Relaxed structures: OsB2

Biaxial strain was applied to OsB2 in the (001) plane. Positive strain is tensile. The atoms and the rest of the lattice relaxed, so that the only stress is the imposed one.

OsB2 (Pmmn), relaxed in AM05 (VASP):
{"group": "Pmmn", "origin": 2, "cell": {"a": 2.858, "b": 4.669, "c": 4.065}, "sites": [["B", "4e", 0.25, 0.0558, 0.6383], ["Os", "2a", 0.25, 0.25, 0.1535]]}

OsB2 (Pmmn), relaxed in rMS-RPBEl (VASP):
{"group": "Pmmn", "origin": 2, "cell": {"a": 2.871, "b": 4.688, "c": 4.087}, "sites": [["B", "4e", 0.25, 0.0567, 0.6383], ["Os", "2a", 0.25, 0.25, 0.1536]]}

OsB2 (Pmmn), relaxed in TPSS (VASP):
{"group": "Pmmn", "origin": 2, "cell": {"a": 2.866, "b": 4.683, "c": 4.092}, "sites": [["B", "4e", 0.25, 0.057, 0.6371], ["Os", "2a", 0.25, 0.25, 0.153]]}

OsB2 (Pmmn), relaxed in HSE06 (our DFT code):
{"group": "Pmmn", "origin": 2, "cell": {"a": 2.859, "b": 4.663, "c": 4.067}, "sites": [["B", "4e", 0.25, 0.0554, 0.6391], ["Os", "2a", 0.25, 0.25, 0.1562]]}

OsB2 (Pmmn), relaxed in HSEsol (our DFT code):
{"group": "Pmmn", "origin": 2, "cell": {"a": 2.846, "b": 4.646, "c": 4.051}, "sites": [["B", "4e", 0.25, 0.0553, 0.6394], ["Os", "2a", 0.25, 0.25, 0.1556]]}

OsB2 (Pmmn), -2% biaxial strain in the (001) plane, relaxed in r2SCAN (our DFT code):
{"group": "Pmmn", "origin": 2, "cell": {"a": 2.817, "b": 4.59, "c": 4.109}, "sites": [["B", "4e", 0.25, 0.0576, 0.6378], ["Os", "2a", 0.25, 0.25, 0.1552]]}

OsB2 (Pmmn), -2% biaxial strain in the (001) plane, relaxed in PBEsol (our DFT code):
{"group": "Pmmn", "origin": 2, "cell": {"a": 2.803, "b": 4.575, "c": 4.099}, "sites": [["B", "4e", 0.25, 0.0574, 0.6372], ["Os", "2a", 0.25, 0.25, 0.1529]]}

OsB2 (Pmmn), -2% biaxial strain in the (001) plane, relaxed in AM05 (VASP):
{"group": "Pmmn", "origin": 2, "cell": {"a": 2.801, "b": 4.575, "c": 4.098}, "sites": [["B", "4e", 0.25, 0.0574, 0.6371], ["Os", "2a", 0.25, 0.25, 0.1524]]}

OsB2 (Pmmn), -2% biaxial strain in the (001) plane, relaxed in rMS-RPBEl (VASP):
{"group": "Pmmn", "origin": 2, "cell": {"a": 2.813, "b": 4.594, "c": 4.12}, "sites": [["B", "4e", 0.25, 0.0581, 0.6372], ["Os", "2a", 0.25, 0.25, 0.1525]]}

OsB2 (Pmmn), -2% biaxial strain in the (001) plane, relaxed in TPSS (VASP):
{"group": "Pmmn", "origin": 2, "cell": {"a": 2.809, "b": 4.589, "c": 4.127}, "sites": [["B", "4e", 0.25, 0.0584, 0.6359], ["Os", "2a", 0.25, 0.25, 0.152]]}

OsB2 (Pmmn), -2% biaxial strain in the (001) plane, relaxed in HSE06 (our DFT code):
{"group": "Pmmn", "origin": 2, "cell": {"a": 2.802, "b": 4.57, "c": 4.098}, "sites": [["B", "4e", 0.25, 0.0569, 0.6383], ["Os", "2a", 0.25, 0.25, 0.1553]]}

OsB2 (Pmmn), -2% biaxial strain in the (001) plane, relaxed in HSEsol (our DFT code):
{"group": "Pmmn", "origin": 2, "cell": {"a": 2.789, "b": 4.553, "c": 4.082}, "sites": [["B", "4e", 0.25, 0.0568, 0.6384], ["Os", "2a", 0.25, 0.25, 0.1547]]}

OsB2 (Pmmn), -1% biaxial strain in the (001) plane, relaxed in r2SCAN (our DFT code):
{"group": "Pmmn", "origin": 2, "cell": {"a": 2.846, "b": 4.637, "c": 4.093}, "sites": [["B", "4e", 0.25, 0.0569, 0.6384], ["Os", "2a", 0.25, 0.25, 0.1557]]}

OsB2 (Pmmn), -1% biaxial strain in the (001) plane, relaxed in PBEsol (our DFT code):
{"group": "Pmmn", "origin": 2, "cell": {"a": 2.832, "b": 4.622, "c": 4.082}, "sites": [["B", "4e", 0.25, 0.0567, 0.6379], ["Os", "2a", 0.25, 0.25, 0.1535]]}

OsB2 (Pmmn), -1% biaxial strain in the (001) plane, relaxed in AM05 (VASP):
{"group": "Pmmn", "origin": 2, "cell": {"a": 2.829, "b": 4.622, "c": 4.081}, "sites": [["B", "4e", 0.25, 0.0567, 0.6378], ["Os", "2a", 0.25, 0.25, 0.153]]}

OsB2 (Pmmn), -1% biaxial strain in the (001) plane, relaxed in rMS-RPBEl (VASP):
{"group": "Pmmn", "origin": 2, "cell": {"a": 2.842, "b": 4.641, "c": 4.104}, "sites": [["B", "4e", 0.25, 0.0575, 0.6378], ["Os", "2a", 0.25, 0.25, 0.1531]]}

OsB2 (Pmmn), -1% biaxial strain in the (001) plane, relaxed in TPSS (VASP):
{"group": "Pmmn", "origin": 2, "cell": {"a": 2.838, "b": 4.636, "c": 4.109}, "sites": [["B", "4e", 0.25, 0.0578, 0.6366], ["Os", "2a", 0.25, 0.25, 0.1526]]}

OsB2 (Pmmn), -1% biaxial strain in the (001) plane, relaxed in HSE06 (our DFT code):
{"group": "Pmmn", "origin": 2, "cell": {"a": 2.831, "b": 4.616, "c": 4.082}, "sites": [["B", "4e", 0.25, 0.0562, 0.6388], ["Os", "2a", 0.25, 0.25, 0.1558]]}

OsB2 (Pmmn), -1% biaxial strain in the (001) plane, relaxed in HSEsol (our DFT code):
{"group": "Pmmn", "origin": 2, "cell": {"a": 2.818, "b": 4.6, "c": 4.066}, "sites": [["B", "4e", 0.25, 0.0561, 0.6389], ["Os", "2a", 0.25, 0.25, 0.1552]]}

OsB2 (Pmmn), +1% biaxial strain in the (001) plane, relaxed in r2SCAN (our DFT code):
{"group": "Pmmn", "origin": 2, "cell": {"a": 2.903, "b": 4.73, "c": 4.06}, "sites": [["B", "4e", 0.25, 0.055, 0.6392], ["Os", "2a", 0.25, 0.25, 0.1565]]}

OsB2 (Pmmn), +1% biaxial strain in the (001) plane, relaxed in PBEsol (our DFT code):
{"group": "Pmmn", "origin": 2, "cell": {"a": 2.889, "b": 4.715, "c": 4.049}, "sites": [["B", "4e", 0.25, 0.055, 0.6388], ["Os", "2a", 0.25, 0.25, 0.1543]]}

OsB2 (Pmmn), +1% biaxial strain in the (001) plane, relaxed in AM05 (VASP):
{"group": "Pmmn", "origin": 2, "cell": {"a": 2.886, "b": 4.715, "c": 4.048}, "sites": [["B", "4e", 0.25, 0.0549, 0.6388], ["Os", "2a", 0.25, 0.25, 0.154]]}

OsB2 (Pmmn), +1% biaxial strain in the (001) plane, relaxed in rMS-RPBEl (VASP):
{"group": "Pmmn", "origin": 2, "cell": {"a": 2.899, "b": 4.735, "c": 4.07}, "sites": [["B", "4e", 0.25, 0.0557, 0.6387], ["Os", "2a", 0.25, 0.25, 0.1541]]}

OsB2 (Pmmn), +1% biaxial strain in the (001) plane, relaxed in TPSS (VASP):
{"group": "Pmmn", "origin": 2, "cell": {"a": 2.895, "b": 4.729, "c": 4.076}, "sites": [["B", "4e", 0.25, 0.056, 0.6375], ["Os", "2a", 0.25, 0.25, 0.1534]]}

OsB2 (Pmmn), +1% biaxial strain in the (001) plane, relaxed in HSE06 (our DFT code):
{"group": "Pmmn", "origin": 2, "cell": {"a": 2.888, "b": 4.71, "c": 4.051}, "sites": [["B", "4e", 0.25, 0.0545, 0.6394], ["Os", "2a", 0.25, 0.25, 0.1566]]}

OsB2 (Pmmn), +1% biaxial strain in the (001) plane, relaxed in HSEsol (our DFT code):
{"group": "Pmmn", "origin": 2, "cell": {"a": 2.875, "b": 4.693, "c": 4.035}, "sites": [["B", "4e", 0.25, 0.0544, 0.6397], ["Os", "2a", 0.25, 0.25, 0.156]]}

OsB2 (Pmmn), +2% biaxial strain in the (001) plane, relaxed in r2SCAN (our DFT code):
{"group": "Pmmn", "origin": 2, "cell": {"a": 2.932, "b": 4.777, "c": 4.044}, "sites": [["B", "4e", 0.25, 0.0538, 0.6395], ["Os", "2a", 0.25, 0.25, 0.1569]]}

OsB2 (Pmmn), +2% biaxial strain in the (001) plane, relaxed in PBEsol (our DFT code):
{"group": "Pmmn", "origin": 2, "cell": {"a": 2.917, "b": 4.762, "c": 4.032}, "sites": [["B", "4e", 0.25, 0.0538, 0.6391], ["Os", "2a", 0.25, 0.25, 0.1547]]}

OsB2 (Pmmn), +2% biaxial strain in the (001) plane, relaxed in AM05 (VASP):
{"group": "Pmmn", "origin": 2, "cell": {"a": 2.915, "b": 4.762, "c": 4.031}, "sites": [["B", "4e", 0.25, 0.0537, 0.6391], ["Os", "2a", 0.25, 0.25, 0.1544]]}

OsB2 (Pmmn), +2% biaxial strain in the (001) plane, relaxed in rMS-RPBEl (VASP):
{"group": "Pmmn", "origin": 2, "cell": {"a": 2.928, "b": 4.781, "c": 4.053}, "sites": [["B", "4e", 0.25, 0.0546, 0.6391], ["Os", "2a", 0.25, 0.25, 0.1545]]}

OsB2 (Pmmn), +2% biaxial strain in the (001) plane, relaxed in TPSS (VASP):
{"group": "Pmmn", "origin": 2, "cell": {"a": 2.923, "b": 4.776, "c": 4.059}, "sites": [["B", "4e", 0.25, 0.0549, 0.6379], ["Os", "2a", 0.25, 0.25, 0.1537]]}

OsB2 (Pmmn), +2% biaxial strain in the (001) plane, relaxed in HSE06 (our DFT code):
{"group": "Pmmn", "origin": 2, "cell": {"a": 2.917, "b": 4.756, "c": 4.035}, "sites": [["B", "4e", 0.25, 0.0534, 0.6397], ["Os", "2a", 0.25, 0.25, 0.1569]]}

OsB2 (Pmmn), +2% biaxial strain in the (001) plane, relaxed in HSEsol (our DFT code):
{"group": "Pmmn", "origin": 2, "cell": {"a": 2.903, "b": 4.739, "c": 4.019}, "sites": [["B", "4e", 0.25, 0.0532, 0.6399], ["Os", "2a", 0.25, 0.25, 0.1563]]}

OsB2 (Pmmn), +2% biaxial strain in the (001) plane, other dimensions held, relaxed in r2SCAN (our DFT code):
{"group": "Pmmn", "origin": 2, "cell": {"a": 2.932, "b": 4.777, "c": 4.077}, "sites": [["B", "4e", 0.25, 0.0545, 0.6397], ["Os", "2a", 0.25, 0.25, 0.1582]]}

OsB2 (Pmmn), +2% biaxial strain in the (001) plane, other dimensions held, relaxed in PBEsol (our DFT code):
{"group": "Pmmn", "origin": 2, "cell": {"a": 2.917, "b": 4.762, "c": 4.065}, "sites": [["B", "4e", 0.25, 0.0544, 0.6393], ["Os", "2a", 0.25, 0.25, 0.1559]]}

OsB2 (Pmmn), +2% biaxial strain in the (001) plane, other dimensions held, relaxed in AM05 (VASP):
{"group": "Pmmn", "origin": 2, "cell": {"a": 2.915, "b": 4.762, "c": 4.065}, "sites": [["B", "4e", 0.25, 0.0543, 0.6394], ["Os", "2a", 0.25, 0.25, 0.1556]]}

OsB2 (Pmmn), +2% biaxial strain in the (001) plane, other dimensions held, relaxed in rMS-RPBEl (VASP):
{"group": "Pmmn", "origin": 2, "cell": {"a": 2.928, "b": 4.781, "c": 4.087}, "sites": [["B", "4e", 0.25, 0.0552, 0.6394], ["Os", "2a", 0.25, 0.25, 0.1557]]}

OsB2 (Pmmn), +2% biaxial strain in the (001) plane, other dimensions held, relaxed in TPSS (VASP):
{"group": "Pmmn", "origin": 2, "cell": {"a": 2.923, "b": 4.776, "c": 4.093}, "sites": [["B", "4e", 0.25, 0.0556, 0.6382], ["Os", "2a", 0.25, 0.25, 0.155]]}

OsB2 (Pmmn), +2% biaxial strain in the (001) plane, other dimensions held, relaxed in HSE06 (our DFT code):
{"group": "Pmmn", "origin": 2, "cell": {"a": 2.917, "b": 4.756, "c": 4.067}, "sites": [["B", "4e", 0.25, 0.054, 0.6399], ["Os", "2a", 0.25, 0.25, 0.158]]}

OsB2 (Pmmn), +2% biaxial strain in the (001) plane, other dimensions held, relaxed in HSEsol (our DFT code):
{"group": "Pmmn", "origin": 2, "cell": {"a": 2.903, "b": 4.739, "c": 4.051}, "sites": [["B", "4e", 0.25, 0.0538, 0.6402], ["Os", "2a", 0.25, 0.25, 0.1575]]}
